Crystal record: Ti2VMoC4 (C2/m)

The starting structure is that of TiVC2 (R-3m), with half of the V replaced by Mo in one ordered arrangement.

How was it computed?
r2SCAN: meta-GGA DFT (our DFT code), gave the structure
HSE06: hybrid DFT (our DFT code), relaxed for itself
PBEsol: plane-wave DFT (our DFT code), relaxed for itself
PET-OMat-S: machine-learned potential, relaxed for itself

Computing times, on virtual CPUs of a shared AMD EPYC server
Method | k-points | One run
r2SCAN (our DFT code) | 12×12×7 | 1.7 min on 1 CPU
PBEsol (our DFT code) | 12×12×7 | 64 s on 1 CPU
rMS-RPBEl (VASP) | 12×12×7 | not given
r2SCAN+D3(BJ) (our DFT code) | 12×12×7 | 57 s on 1 CPU
HSE06 (our DFT code) | 10×10×6 | 54 s on 6 CPUs
PET-OMat-S | n/a | under 1 s on 1 CPU
One run is the wall time to compute the 8-atom cell from scratch, at fixed geometry with those k-points, plus any analysis of its bands, orbitals and charges, which differs between methods.

The formation energy's elemental references include diamond-cubic C. HSE06 tends to make a metal's bands too wide and its moments too large, so a GGA is often nearer to measurement. The density of states is a broadened average over interpolated bands, and can be 20% or more from the value at the Fermi level itself.

Where are the atoms?
The crystal is monoclinic (C2/m). Its primitive cell in fractional coordinates:
a, b, c = 5.273, 5.273, 5.233 Å; α, β, γ = 99.56°, 99.56°, 33.31°
C 0.378 0.378 0.1203
C 0.1247 0.1247 0.369
C 0.8753 0.8753 0.631
C 0.622 0.622 0.8797
Ti 0.7494 0.7494 0.2476
Ti 0.2506 0.2506 0.7524
V 0 0 0
Mo 0.5 0.5 0.5

What does the calculation predict?
Property | r2SCAN | HSE06 | PBEsol | PET-OMat-S
Formation energy (eV/atom) | −0.705 | −0.671 | −0.642 | −0.591
Volume per atom (Å³) | 9.83 | 9.63 | 9.62 | 9.90
Bulk modulus (GPa) | 300 | n/a | 307 | 278
Density of states at E_F (states/eV per atom) | 0.39 | 0.31 | 0.39 | n/a
Shear modulus (GPa) | 216 | n/a | 217 | 182
Debye temperature from elasticity (K) | 912 | n/a | 910 | 840
Highest phonon at Γ (cm⁻¹) | n/a | n/a | 743 | 721

It has no band gap in r2SCAN. It has none in HSE06 either.

What is known of its stability?
At 0 K, PBEsol finds no imaginary vibration at the zone centre.